Relaxed structures: Hf2ZrSe6

Biaxial strain was applied to Hf2ZrSe6 in the (0001) plane. Positive strain is tensile. The atoms and the rest of the lattice relaxed, so that the only stress is the imposed one.

Hf2ZrSe6 (P-3m1), -1% biaxial strain in the (0001) plane, relaxed in PBE+D3(BJ) (GPAW):
{"group": "P-3m1", "cell": {"a": 3.687, "c": 18.251}, "sites": [["Hf", "2c", 0, 0, 0.333], ["Se", "2d", "1/3", "2/3", 0.0886], ["Se", "2d", "1/3", "2/3", 0.4207], ["Se", "2d", "1/3", "2/3", 0.7548], ["Zr", "1a", 0, 0, 0]]}

Hf2ZrSe6 (P-3m1), -2% biaxial strain in the (0001) plane, relaxed in PBE+D3(BJ) (GPAW):
{"group": "P-3m1", "cell": {"a": 3.65, "c": 18.318}, "sites": [["Hf", "2c", 0, 0, 0.333], ["Se", "2d", "1/3", "2/3", 0.0893], ["Se", "2d", "1/3", "2/3", 0.4213], ["Se", "2d", "1/3", "2/3", 0.7553], ["Zr", "1a", 0, 0, 0]]}

Hf2ZrSe6 (P-3m1), -3% biaxial strain in the (0001) plane, relaxed in PBE+D3(BJ) (GPAW):
{"group": "P-3m1", "cell": {"a": 3.613, "c": 18.392}, "sites": [["Hf", "2c", 0, 0, 0.333], ["Se", "2d", "1/3", "2/3", 0.0899], ["Se", "2d", "1/3", "2/3", 0.4219], ["Se", "2d", "1/3", "2/3", 0.7559], ["Zr", "1a", 0, 0, 0]]}

Hf2ZrSe6 (P-3m1), -3% biaxial strain in the (0001) plane, other dimensions held, relaxed in PBE+D3(BJ) (GPAW):
{"group": "P-3m1", "cell": {"a": 3.613, "c": 18.182}, "sites": [["Hf", "2c", 0, 0, 0.333], ["Se", "2d", "1/3", "2/3", 0.0908], ["Se", "2d", "1/3", "2/3", 0.4228], ["Se", "2d", "1/3", "2/3", 0.7566], ["Zr", "1a", 0, 0, 0]]}
